Computed properties of Sr4PtPd (C2/m)

Sr4PtPd was derived from Ba4PtPd (C2/m) by replacing Ba by Sr.

How was it computed?
We optimised the atoms and lattice with plane-wave PBEsol, keeping the symmetry. For comparison we relaxed it with the hybrid HSE06, the machine-learned potential PET-OMat-S and r2SCAN.

Computing times, on virtual CPUs of a shared AMD EPYC server
Method | k-points | One run
PBEsol | 8×6×8 | 84 s on 1 CPU
r2SCAN | 8×6×8 | 89 s on 1 CPU
HSE06 | 7×5×7 | 50 s on 8 CPUs
HISS | 7×5×7 | 48 s on 8 CPUs
PET-OMat-S | n/a | 1.1 s on 1 CPU
One run is the wall time to compute the 6-atom cell from scratch, at fixed geometry with those k-points, plus any analysis of its bands, orbitals and charges, which differs between methods.

HSE06 tends to make a metal's bands too wide and its moments too large, so a GGA is often nearer to measurement. The density of states is a broadened average over interpolated bands, and can be 20% or more from the value at the Fermi level itself.

Where are the atoms?
The crystal is monoclinic (C2/m). Its primitive cell in extended XYZ format, in Å:
6
Lattice="-4.3419 0 0 0 -3.5477 6.6069 2.1709 7.8912 -0.0643" pbc="T T T"
Pd 0 0 0
Sr 0 -0.937 5.135
Sr -2.171 5.281 1.407
Sr 0 3.527 4.658
Sr -2.171 0.817 1.885
Pt -2.171 -1.774 3.303

What does the calculation predict?
Property | PBEsol | HSE06 | PET-OMat-S | r2SCAN
Formation energy (eV/atom) | −0.460 | −0.565 | −0.513 | −0.546
Volume per atom (Å³) | 37.56 | 40.09 | 40.01 | 39.52
Bulk modulus (GPa) | 19 | n/a | 17 | 19
Density of states at E_F (states/eV per atom) | 0.35 | 0.29 | n/a | 0.33
Shear modulus (GPa) | 7 | n/a | 9 | 8
Debye temperature from elasticity (K) | 124 | n/a | 134 | 127
Highest phonon at Γ (cm⁻¹) | 132 | n/a | 127 | 130

It has no band gap in PBEsol. It has none in HSE06 or HISS either.

What is known of its stability?
At 0 K, PBEsol finds no imaginary vibration at the zone centre.